CaPbSn2O6 (Pmm2)

CaPbSn2O6 was modelled from CaPbZr2O6 (Pmm2; itself made from PbTiO3 by substitution) by replacing Zr by Sn.

Method
Structure relaxed by PBEsol in the program VASP. Also run on that structure: SCAN (VASP). Relaxed separately: the machine-learned potential SevenNet-l3i5.

Computing times, on virtual CPUs of a shared server
Method | k-points | One run
PBEsol (VASP) | 6×3×6 | 2.6 min on 1 CPU
SCAN (VASP) | 6×3×6 | 4.8 min on 1 CPU
SevenNet-l3i5 | n/a | under 1 s on 1 CPU
One run is the wall time to compute the 10-atom cell from scratch, at fixed geometry with those k-points, plus any analysis of its bands, orbitals and charges, which differs between methods.

A machine-learned potential finds that this structure, once disturbed, distorts and gains at least 75 meV per atom. Spin-orbit coupling is left out of the properties listed below, though the crystal holds Pb.

Structure
The crystal is orthorhombic (Pmm2). Its primitive cell in JSON:
{"lattice_angstrom": [[4.0351, 0.0, 0.0], [0.0, 8.0965, 0.0], [0.0, 0.0, 4.136]], "species": ["O", "O", "O", "O", "O", "O", "Ca", "Sn", "Sn", "Pb"], "fractional": [[0.5, 0.0, 0.5043], [0.0, 0.2488, 0.5153], [0.5, 0.2327, 0.9642], [0.5, 0.5, 0.5177], [0.0, 0.7512, 0.5153], [0.5, 0.7673, 0.9642], [0.0, 0.0, 0.8628], [0.5, 0.2475, 0.4475], [0.5, 0.7525, 0.4475], [0.0, 0.5, 0.8807]]}

Ca has 8 O at 2.47 to 2.79 Å; Sn has 6 O at 2.00 to 2.14 Å; Pb has 4 O at 2.51 to 2.53 Å.

Stability
At 0 K, SevenNet-l3i5 finds it unstable against strain.

Properties
Property | PBEsol | SevenNet-l3i5 | SCAN
Band gap (eV) | 1.36 | n/a | 2.00
Formation energy (eV/atom) | −1.851 | −1.731 | n/a
Volume per atom (Å³) | 13.51 | 14.04 | n/a
Harmonic-mean electron mass (m_e) | 0.261 | n/a | n/a

In PBEsol the gap is indirect; the valence edge is mainly O p; the conduction edge is mainly Sn s.